Relaxed structures: MnAu3Cu4

In MnAu3Cu4, one Cu atom in 16 (site 1 of 2) was replaced by Ga or Pt. All runs used one cell of 32 atoms, in which the atoms and the lattice relaxed.

Ga substituting for Cu (site 1 of 2) in MnAu3Cu4 (Pmma), 1 in 16, spin-polarized, relaxed in r2SCAN:
32
Lattice="0.0024 5.5974 4.6229 0.0024 -5.5974 4.6229 8.886 0 0.0046" pbc="T T T"
Au 2.205 -0.006 1.647
Cu 0.001 -1.379 2.311
Cu 4.444 -1.39 2.314
Cu 0.001 1.369 2.311
Ga 4.444 1.396 2.314
Au 6.662 -2.797 2.867
Au 6.698 2.812 2.87
Au 6.683 -0.006 2.981
Cu 2.21 -4.227 3.969
Cu 2.223 -1.366 3.973
Cu 2.214 1.357 3.982
Cu 2.217 4.229 3.972
Mn 8.882 -5.596 4.626
Au 4.44 -2.805 4.622
Au 8.88 -2.797 4.625
Mn 0.009 0.001 4.625
Au 0.011 2.8 4.625
Au 4.451 2.792 4.628
Mn 4.45 -0.025 4.662
Cu 6.677 -4.24 5.269
Cu 6.673 -1.369 5.279
Cu 6.681 1.371 5.282
Cu 6.668 4.231 5.278
Au 2.224 0.007 6.292
Au 2.193 -2.785 6.38
Au 2.229 2.8 6.383
Cu 0.004 -1.36 6.934
Cu 4.447 -1.357 6.937
Cu 0.004 1.383 6.934
Cu 4.447 1.378 6.937
Au 6.669 0.007 7.582
Mn 4.444 -0.025 9.212

Ga substituting for Cu (site 1 of 2) in MnAu3Cu4 (Pmma), 1 in 16, spin-polarized, relaxed in PBEsol:
32
Lattice="0.0016 5.5176 4.5787 0.0016 -5.5176 4.5787 8.8291 0 0.0031" pbc="T T T"
Au 2.187 -0.006 1.614
Cu 4.415 -1.358 2.291
Cu 0.001 -1.348 2.289
Cu 0.001 1.343 2.289
Ga 4.415 1.339 2.291
Au 6.619 -2.759 2.847
Au 6.645 2.769 2.852
Au 6.643 -0.006 2.968
Cu 2.2 -4.177 3.931
Cu 2.21 -1.334 3.933
Cu 2.191 1.333 3.946
Cu 2.203 4.177 3.931
Au 4.416 -2.763 4.582
Au 8.826 -2.755 4.578
Mn 0.007 0.002 4.582
Mn 4.417 -0.02 4.608
Au 0.006 2.763 4.583
Au 4.416 2.755 4.579
Cu 6.641 -4.184 5.215
Cu 6.629 -1.341 5.229
Cu 6.632 1.34 5.23
Cu 6.622 4.183 5.227
Au 2.208 0.005 6.212
Au 2.188 -2.748 6.308
Au 2.213 2.759 6.314
Cu 0.002 -1.333 6.868
Cu 4.417 -1.317 6.87
Cu 0.002 1.35 6.868
Cu 4.417 1.346 6.87
Au 6.626 0.005 7.528
Mn 4.417 -0.02 9.132
Mn 8.826 0.002 9.157

Pt substituting for Cu (site 1 of 2) in MnAu3Cu4 (Pmma), 1 in 16, spin-polarized, relaxed in r2SCAN:
32
Lattice="0.0382 5.6039 4.6055 0.0382 -5.6039 4.6055 8.9299 0 0.074" pbc="T T T"
Au 2.141 -0.021 1.654
Cu 0.019 -1.424 2.303
Cu 4.484 -1.369 2.34
Pt 4.484 1.315 2.34
Cu 0.019 1.407 2.303
Au 6.721 -2.811 2.914
Au 6.768 2.816 2.942
Au 6.827 -0.021 3.025
Cu 2.246 -4.232 3.969
Cu 2.261 -1.368 3.971
Cu 2.285 1.38 3.962
Cu 2.276 4.228 3.965
Mn 4.478 -5.588 4.645
Au 4.476 -2.753 4.59
Mn 0.07 -0.004 4.61
Mn 4.528 0.015 4.64
Au 0.062 2.797 4.608
Au 8.944 -2.807 4.677
Au 4.53 2.851 4.695
Mn 8.937 5.6 4.675
Cu 6.721 -4.224 5.323
Cu 6.73 -1.376 5.32
Cu 6.761 1.372 5.316
Cu 6.745 4.236 5.314
Au 2.238 -2.788 6.343
Au 2.298 0.003 6.282
Au 2.285 2.793 6.371
Cu 0.057 -1.36 6.908
Cu 4.522 -1.409 6.945
Cu 0.057 1.369 6.908
Cu 4.522 1.371 6.945
Au 6.747 0.003 7.608

Pt substituting for Cu (site 1 of 2) in MnAu3Cu4 (Pmma), 1 in 16, spin-polarized, relaxed in PBEsol:
32
Lattice="0.0368 5.5224 4.5742 0.0368 -5.5224 4.5742 8.8591 0 0.0712" pbc="T T T"
Au 2.14 -0.02 1.617
Cu 0.018 -1.384 2.287
Cu 4.448 -1.342 2.323
Pt 4.448 1.31 2.323
Cu 0.018 1.363 2.287
Au 6.669 -2.77 2.903
Au 6.719 2.773 2.935
Au 6.756 -0.02 3.029
Cu 2.229 -4.182 3.933
Cu 2.239 -1.336 3.934
Cu 2.264 1.35 3.927
Cu 2.262 4.174 3.928
Mn 4.446 -5.506 4.616
Au 8.872 -2.765 4.643
Au 4.438 -2.718 4.556
Mn 0.063 -0.005 4.581
Mn 4.486 0.016 4.604
Au 0.061 2.758 4.577
Au 4.494 2.805 4.664
Cu 6.669 -4.172 5.292
Cu 6.671 -1.349 5.291
Cu 6.704 1.34 5.286
Cu 6.694 4.186 5.285
Au 2.277 0.002 6.213
Au 2.214 -2.749 6.285
Au 2.264 2.752 6.316
Cu 4.485 -1.377 6.897
Cu 0.055 -1.329 6.861
Cu 0.055 1.34 6.861
Cu 4.485 1.335 6.897
Au 6.692 0.002 7.581
Mn 8.907 -0.005 9.213
